Relaxed structures: In5GaSb6

The amount of Sn in In5GaSb6 was varied, by putting it in place of one In atom (site 5 of 5) in cells of 24 and 12 atoms. In each cell the atoms and the lattice relaxed.

In5GaSb6 (Pm), relaxed in PBEsol (VASP):
{"group": "Pm", "cell": {"a": 7.882, "b": 4.583, "c": 11.178, "beta": 90.12}, "sites": [["Ga", "1b", 0.8326, 0.5, 0.6663], ["In", "1a", 0.3334, 0, 0.6657], ["In", "1a", 0.669, 0, 0.34], ["In", "1a", 0.9972, 0, 0.9938], ["In", "1b", 0.1632, 0.5, 0.3337], ["In", "1b", 0.5028, 0.5, 0.0014], ["Sb", "1a", 0.3352, 0, 0.9171], ["Sb", "1a", 0.6794, 0, 0.592], ["Sb", "1a", 0.9985, 0, 0.2454], ["Sb", "1b", 0.1538, 0.5, 0.5863], ["Sb", "1b", 0.5019, 0.5, 0.2539], ["Sb", "1b", 0.8331, 0.5, 0.9045]]}

Sn substituting for In (site 5 of 5) in In5GaSb6 (Pm), 10% Sn, relaxed in PBEsol (VASP):
24
Lattice="-7.9437 4.5831 0.0019 7.9437 4.5831 -0.0019 0.0026 4.5831 -11.2005" pbc="T T T"
In -0.036 4.583 -11.132
In -0.024 9.166 -11.147
Sb -5.29 9.166 -10.279
Sb 2.649 9.166 -10.296
Sb -1.323 6.881 -10.142
Sb -1.323 11.451 -10.142
Ga -1.342 6.856 -7.479
Ga 6.602 6.893 -7.481
In 2.684 9.166 -7.49
Sn 2.663 4.583 -7.433
Sb -2.545 4.583 -6.629
Sb -6.739 6.837 -6.562
Sb 1.205 6.913 -6.564
Sb -2.494 9.166 -6.602
In -2.632 4.583 -3.806
In -2.634 9.166 -3.768
In 1.307 2.297 -3.723
In 1.307 6.869 -3.723
Sb -0.022 4.583 -2.766
Sb -3.962 6.866 -2.835
Sb 3.982 6.884 -2.837
Sb -0.007 9.166 -2.76
In -3.938 2.283 -0.003
In -3.938 6.884 -0.003

Sn substituting for In (site 5 of 5) in In5GaSb6 (Pm), 20% Sn, relaxed in PBEsol (VASP):
12
Lattice="0 -4.6585 0 -7.965 0 -0.0092 -0.013 0 -11.0996" pbc="T T T"
In -3.96 -2.329 -11.092
In -0.04 0 -11.038
Sb -5.308 0 -10.21
Sb -1.322 -2.329 -10.092
Ga -1.38 -2.329 -7.444
Sn -5.312 0 -7.362
Sb -2.5 0 -6.57
Sb -6.804 -2.329 -6.504
In -6.661 -2.329 -3.655
In -2.654 0 -3.733
Sb -3.97 -2.329 -2.829
Sb -0.011 0 -2.765
